Hexagonal Zr3As from first principles

This crystal was modelled from Zr3Bi (P63/mmc) by replacing Bi by As.

We optimised the atoms and lattice with plane-wave r2SCAN in VASP, keeping the symmetry. For comparison we relaxed it with PBEsol (VASP) and the machine-learned potential PET-OMAD-S.

Computing times, on virtual CPUs of a shared Intel Xeon server
Method | k-points | One run
r2SCAN (VASP) | 7×7×8 | not given
r2SCAN (GPAW) | 7×7×8 | 2.9 min on 8 CPUs
PBEsol (VASP) | 7×7×8 | not given
MS2 (VASP) | 7×7×8 | not given
PET-OMAD-S | n/a | under 1 s on 1 CPU
One run is the wall time to compute the 8-atom cell from scratch, at fixed geometry with those k-points, plus any analysis of its bands, orbitals and charges, which differs between methods.

A machine-learned potential finds that this structure, once disturbed, distorts and gains at least 41 meV per atom. The density of states is a broadened average over interpolated bands, and can be 20% or more from the value at the Fermi level itself.

Property | Method and value
Formation energy (eV/atom) | r2SCAN gives −0.439, PBEsol gives −0.455, PET-OMAD-S gives −0.491
Volume per atom (Å³) | r2SCAN gives 20.15, PBEsol gives 19.50, PET-OMAD-S gives 19.53
Density of states at E_F (states/eV per atom) | r2SCAN gives 1.02, PBEsol gives 1.06

It has no band gap in r2SCAN, and the states at the Fermi level are mainly Zr d.

At 0 K, PET-OMAD-S finds it unstable against strain.

The crystal is hexagonal (P63/mmc). Its primitive cell in extended XYZ format, in Å:
8
Lattice="6.0564 0 0 -3.0282 5.245 0 0 0 5.0744" pbc="T T T"
Zr 1.531 0.884 3.806
Zr 4.526 0.884 3.806
Zr 3.028 3.478 3.806
Zr 1.498 4.361 1.269
Zr -1.498 4.361 1.269
Zr 0 1.767 1.269
As 3.028 1.748 1.269
As 0 3.497 3.806